Crystal record: RuCuZn2 (R-3m)

This crystal was modelled from RuCuZn2 (P4/mmm) by relaxing it anew from a structure of space group R-3m.

Method
r2SCAN: meta-GGA DFT (VASP), gave the structure
RPA@r2SCAN: random-phase approximation (VASP), at the r2SCAN geometry
PET-OMAD-S: machine-learned potential, relaxed for itself

Computing times, on virtual CPUs of a shared Intel Xeon server
Method | k-points | One run
r2SCAN (VASP) | 14×14×14 | 3.5 min on 4 CPUs
TPSS (VASP) | 14×14×14 | 6.5 min on 2 CPUs
RPA@r2SCAN (VASP) | n/a | 2.1 h on 16 CPUs
PET-OMAD-S | n/a | under 1 s on 1 CPU
One run is the wall time to compute the 4-atom cell from scratch, at fixed geometry with those k-points, plus any analysis of its bands, orbitals and charges, which differs between methods. The RPA's time for a cell covers about twenty starts of its program, on the primitive cell and several k-meshes, which count as one run.

The RPA's numerical error is about 5 meV per atom in a crystal with a clear gap and 15 in one without, or at times three times that, so it doesn't resolve smaller differences. The Fermi velocity is from interpolated bands, which at times puts it 10 to 20% too low. The density of states is a broadened average over interpolated bands, and can be 20% or more from the value at the Fermi level itself.

Properties
Property | Method and value
Formation energy (eV/atom) | r2SCAN gives 0.005, RPA@r2SCAN gives −0.015, PET-OMAD-S gives 0.002
Volume per atom (Å³) | r2SCAN gives 13.17, PET-OMAD-S gives 12.93
Bulk modulus (GPa) | PET-OMAD-S gives 162
Density of states at E_F (states/eV per atom) | r2SCAN gives 0.52
Mean Fermi velocity (10⁵ m/s) | r2SCAN gives 4.8

It has no band gap in r2SCAN, and the states at the Fermi level are mainly Ru d.

Stability
At 0 K, PET-OMAD-S finds no imaginary vibration in a supercell of 64 atoms. In r2SCAN another structure, of space group P4/mmm, lies 136 meV/atom lower. In RPA@r2SCAN (VASP), at the r2SCAN geometry, another structure, of space group P4/mmm, lies 135 meV/atom lower.

Structure
The crystal is trigonal, R-3m (No. 166, hexagonal axes), with a = 2.693 Å, c = 25.171 Å. Its sites are Cu 3b (0, 0, 1/2); Zn 6c (0, 0, 0.2481); Ru 3a (0, 0, 0).